Relaxed structures: BaCrO2

In BaCrO2, one Cr atom in 8 was replaced by In or Bi. All runs used one cell of 32 atoms, in which the atoms and the lattice relaxed.

In substituting for Cr in BaCrO2 (P4/mmm), 1 in 8, spin-polarized, relaxed in PBE (VASP):
{"group": "I4mm", "cell": {"a": 8.134, "c": 15.584}, "sites": [["Ba", "8c", 0.2445, 0.2445, 0.3721], ["Ba", "8c", 0.2474, 0.2474, 0.6247], ["Cr", "2a", 0, 0, 0.2506], ["Cr", "2a", 0, 0, 0.498], ["Cr", "2a", 0, 0, 0.7589], ["Cr", "4b", 0, 0.5, 0.251], ["Cr", "4b", 0, 0.5, 0.4982], ["In", "2a", 0, 0, 0.9647], ["O", "8d", 0, 0.2496, 0.2488], ["O", "8d", 0, 0.2505, 0.4984], ["O", "8d", 0, 0.2512, 0.7522], ["O", "8d", 0, 0.263, 0.0071]]}

Bi substituting for Cr in BaCrO2 (P4/mmm), 1 in 8, spin-polarized, relaxed in PBE (VASP):
{"group": "I4/mmm", "cell": {"a": 8.247, "c": 15.429}, "sites": [["Ba", "16m", 0.2458, 0.2458, 0.3727], ["Bi", "2a", 0, 0, 0], ["Cr", "2b", 0, 0, 0.5], ["Cr", "4c", 0, 0.5, 0], ["Cr", "4d", 0, 0.5, 0.25], ["Cr", "4e", 0, 0, 0.2472], ["O", "8i", 0, 0.2746, 0], ["O", "8j", 0, 0.2496, 0.5], ["O", "16n", 0, 0.2505, 0.2489]]}
